Relaxed structures: LaScSi2O7

The amount of N in LaScSi2O7 was varied, by putting it in place of one O atom (site 3 of 4) in cells of 33, 22 and 11 atoms. In each cell the atoms and the lattice relaxed.

N substituting for O (site 3 of 4) in LaScSi2O7 (C2), 4.76% N, spin-polarized, relaxed in r2SCAN (VASP):
33
Lattice="-6.033 0.0033 -4.7457 -4.367 -4.4158 4.5273 -4.3797 4.4383 4.5371" pbc="T T T"
O -7.584 1.751 -1.431
O -8.592 -1.419 -1.171
O -4.604 0.424 -1.174
Sc -3.457 -1.02 -0.058
La -6.936 -0.116 -0.137
O -9.3 0.407 0.839
O -8.765 3.016 0.767
O -5.267 -1.434 0.864
O -9.753 -2.661 1.094
O -2.294 0.382 1.082
O -6.338 1.759 1.195
Si -9.311 1.792 1.696
Si -5.839 -2.632 1.816
Si -2.349 1.779 1.911
O -10.852 2.27 2.108
O -7.389 -2.124 2.151
O -3.926 2.257 2.202
Si -12.419 1.802 2.433
Si -8.951 -2.606 2.497
Si -5.49 1.788 2.577
O -5.022 -2.67 3.21
N -8.432 1.773 3.158
O -12.456 0.398 3.259
O -9.516 -1.383 3.422
O -5.516 0.383 3.4
O -6.027 3.016 3.508
Sc -11.32 -1.004 4.373
Sc -4.373 -1.021 4.511
La -7.848 -0.147 4.549
La -4.389 4.337 4.547
O -6.144 -1.419 5.513
O -10.196 0.404 5.52
O -7.19 1.764 5.782

N substituting for O (site 3 of 4) in LaScSi2O7 (C2), 4.76% N, spin-polarized, relaxed in PBE (VASP):
33
Lattice="-6.0406 0.0021 -4.7693 -4.3988 -4.4627 4.582 -4.4082 4.4803 4.5901" pbc="T T T"
O -7.603 1.769 -1.433
O -4.624 0.42 -1.162
O -8.61 -1.438 -1.137
Sc -3.473 -1.04 -0.052
La -6.959 -0.098 -0.126
O -8.812 3.043 0.782
O -5.301 -1.456 0.869
O -9.327 0.402 0.873
O -9.805 -2.69 1.145
O -2.301 0.384 1.084
O -6.389 1.769 1.239
Si -9.339 1.804 1.733
Si -5.867 -2.665 1.841
Si -2.365 1.796 1.916
O -7.425 -2.157 2.201
O -10.89 2.275 2.172
O -3.953 2.272 2.216
Si -12.469 1.811 2.507
Si -8.995 -2.641 2.562
Si -5.52 1.8 2.628
O -5.036 -2.697 3.245
N -8.448 1.795 3.204
O -12.514 0.394 3.339
O -9.557 -1.408 3.507
O -5.539 0.384 3.458
O -6.047 3.043 3.573
Sc -11.382 -1.019 4.446
Sc -4.402 -1.03 4.568
La -7.895 -0.126 4.609
La -4.421 4.404 4.602
O -6.196 -1.434 5.56
O -10.251 0.398 5.593
O -7.238 1.777 5.864

N substituting for O (site 3 of 4) in LaScSi2O7 (C2), 7.14% N, spin-polarized, relaxed in r2SCAN (VASP):
22
Lattice="-2.5589 -4.4453 -4.6953 -2.5794 4.4366 -4.6759 6.9378 -0.0157 0.1498" pbc="T T T"
O -0.556 0.368 -8.155
Si -0.571 1.771 -7.315
Si 3.256 1.794 -6.481
N -3.171 -2.678 -5.992
O 0.267 1.728 -5.932
O -0.744 -1.446 -5.654
O 3.211 0.392 -5.65
O 2.701 3.016 -5.546
Sc -2.565 -1.032 -4.687
La 0.9 -0.135 -4.601
Sc 0.888 3.399 -4.628
La 4.343 4.292 -4.419
O -0.901 2.988 -3.692
O 2.567 -1.466 -3.601
O -1.421 0.383 -3.616
O 1.499 1.733 -3.267
O 5.035 -2.68 -3.208
Si -1.468 1.767 -2.771
O 0.463 -2.161 -2.291
O 3.91 2.228 -2.269
Si 2.345 1.768 -1.886
O 2.336 0.371 -1.052

N substituting for O (site 3 of 4) in LaScSi2O7 (C2), 7.14% N, spin-polarized, relaxed in PBE (VASP):
22
Lattice="-2.5556 -4.4893 -4.728 -2.5717 4.4806 -4.711 6.9619 -0.0123 0.1296" pbc="T T T"
O -0.528 0.368 -8.236
Si -0.551 1.785 -7.393
Si 3.283 1.808 -6.539
N -3.142 -2.692 -6.046
O 0.294 1.748 -5.994
O -0.714 -1.46 -5.679
O 3.235 0.395 -5.698
O 2.732 3.043 -5.589
Sc -2.561 -1.049 -4.72
Sc 0.903 3.438 -4.676
La 0.917 -0.108 -4.644
La 4.369 4.361 -4.486
O 2.574 -1.482 -3.66
O -0.904 3.022 -3.744
O -1.406 0.385 -3.649
O 1.502 1.753 -3.286
O 5.045 -2.71 -3.244
Si -1.453 1.787 -2.8
O 0.466 -2.193 -2.316
O 3.936 2.244 -2.299
Si 2.364 1.786 -1.896
O 2.352 0.373 -1.059

N substituting for O (site 3 of 4) in LaScSi2O7 (C2), 14.3% N, spin-polarized, relaxed in r2SCAN (VASP):
11
Lattice="0.8835 -0.0343 -4.6233 -3.4394 -4.4721 -0.1144 -3.4928 4.5126 -0.0589" pbc="T T T"
La -2.62 4.37 -4.551
O -4.378 -1.505 -3.868
O -1.463 0.373 -3.62
O -1.965 -2.694 -3.332
Si -1.491 1.771 -2.785
O -3.035 2.268 -2.425
Si -4.598 1.844 -2.016
N -4.041 -2.69 -1.438
O -4.623 0.436 -1.196
O -1.606 -1.434 -1.013
Sc -3.458 -1.016 -0.128

N substituting for O (site 3 of 4) in LaScSi2O7 (C2), 14.3% N, spin-polarized, relaxed in PBE (VASP):
11
Lattice="0.8984 -0.0273 -4.6704 -3.4529 -4.5183 -0.0999 -3.4957 4.5511 -0.0558" pbc="T T T"
La -2.612 4.439 -4.615
O -4.394 -1.513 -3.907
O -1.442 0.378 -3.658
O -1.981 -2.728 -3.341
Si -1.476 1.792 -2.818
O -3.033 2.276 -2.439
Si -4.603 1.85 -2.011
N -4.034 -2.703 -1.446
O -4.63 0.431 -1.182
O -1.604 -1.453 -0.998
Sc -3.475 -1.03 -0.122
